Crystal record: Sr2Au2MgO2Se2 (I4/mmm)

This crystal was modelled from Sr2Cu2ZnO2Se2 (I4/mmm) by replacing Zn by Mg, then replacing Cu by Au.

How was it computed?
The geometry is from r2SCAN (our DFT code, 500 eV cutoff) under symmetry constraints. Single-point runs followed with the hybrid HSE06 (our DFT code). Values from PBEsol (our DFT code) follow a separate relaxation.

Computing times, on virtual CPUs of a shared AMD EPYC server
Method | k-points | One run
r2SCAN (our DFT code) | 6×6×6 | 52 s on 1 CPU
PBEsol (our DFT code) | 6×6×6 | 34 s on 1 CPU
r2SCAN+D3(BJ)-ATM (our DFT code) | 6×6×6 | 25 s on 1 CPU
MN15 (VASP) | 4×4×4 | not given
HSE06 (our DFT code) | 4×4×4 | 49 s on 2 CPUs
One run is the wall time to compute the 9-atom cell from scratch, at fixed geometry with those k-points, plus any analysis of its bands, orbitals and charges, which differs between methods.

A machine-learned potential finds that this structure, once disturbed, distorts and gains at least 80 meV per atom.

Where are the atoms?
data_Sr2Au2MgO2Se2
_symmetry_space_group_name_H-M 'I4/mmm'
_symmetry_Int_Tables_number 139
_cell_length_a 4.113
_cell_length_b 4.113
_cell_length_c 19.541
_cell_angle_alpha 90
_cell_angle_beta 90
_cell_angle_gamma 90
loop_
_atom_site_label
_atom_site_fract_x
_atom_site_fract_y
_atom_site_fract_z
O1 0 0.5 0
Au1 0 0.5 0.25
Mg1 0 0 0
Se1 0 0 0.1529
Sr1 0 0 0.4175

What does the calculation predict?
Method | Band gap (eV) | Formation energy (eV/atom) | Volume per atom (Å³) | Harmonic-mean electron mass (m_e)
r2SCAN | 0.47 | −1.724 | 18.37 | 0.151
HSE06 | 1.02 | n/a | n/a | n/a
PBEsol | 0.05 | −1.588 | 17.80 | n/a

In r2SCAN the gap is direct; the valence edge is mainly Se p and Au d. MN15 typically makes a semiconductor's gap 1.1 eV too wide. The hybrid MN15 in the program VASP disagrees on the band gap, giving 2.55 eV. AK13 in the program VASP disagrees on the harmonic-mean electron mass, giving 0.308 m_e.

What is known of its stability?
At 0 K, PBEsol finds it unstable, with imaginary vibration at the zone centre (down to 67i cm⁻¹).